Relaxed structures: TiNiGeSi

Films of TiNiGeSi with (100) faces were cut to different thicknesses. Each has the bulk's composition, and bare surfaces. Indices refer to the conventional cell of the ordered crystal (Pmn21). The in-plane lattice was held at the bulk's, and all atoms relaxed.

The (100) surface of TiNiGeSi (Pmn21), 3.9 Å film, relaxed in PBE (Quantum ESPRESSO):
8
Lattice="5.6609 0 0 0 5.0978 0 0 0 14.9362" pbc="T T F"
Ge 1.397 4.499 6.221
Si 3.611 3.04 6.398
Ni 3.418 0.683 6.639
Ti 0.535 1.974 6.83
Ti 5.126 4.523 8.106
Ni 2.243 3.231 8.297
Si 2.05 0.492 8.538
Ge 4.264 1.95 8.715

The (100) surface of TiNiGeSi (Pmn21), 5.8 Å film, relaxed in PBE (Quantum ESPRESSO):
12
Lattice="5.6609 0 0 0 5.0978 0 0 0 16.8723" pbc="T T F"
Ge 1.28 4.463 6.242
Si 3.626 3.177 6.384
Ni 3.39 0.612 6.623
Ti 0.579 1.95 6.761
Si 1.954 0.576 8.436
Ge 4.324 1.875 8.436
Ni 2.235 3.325 8.436
Ti 5.132 4.407 8.436
Ti 0.579 1.95 10.111
Ni 3.39 0.612 10.25
Si 3.626 3.177 10.488
Ge 1.28 4.463 10.63

The (100) surface of TiNiGeSi (Pmn21), 7.7 Å film, relaxed in PBE (Quantum ESPRESSO):
16
Lattice="5.6609 0 0 0 5.0978 0 0 0 18.8085" pbc="T T F"
Ge 1.317 4.473 6.281
Si 3.599 3.133 6.4
Ni 3.388 0.659 6.607
Ti 0.585 1.963 6.717
Si 1.985 0.727 8.431
Ti 5.134 4.361 8.368
Ge 4.419 1.798 8.463
Ni 2.286 3.278 8.451
Ge 1.242 4.347 10.345
Ni 3.375 0.729 10.357
Ti 0.526 1.812 10.44
Si 3.676 3.276 10.377
Ti 5.076 4.511 12.092
Ni 2.273 3.208 12.202
Si 2.062 0.584 12.409
Ge 4.343 1.924 12.527
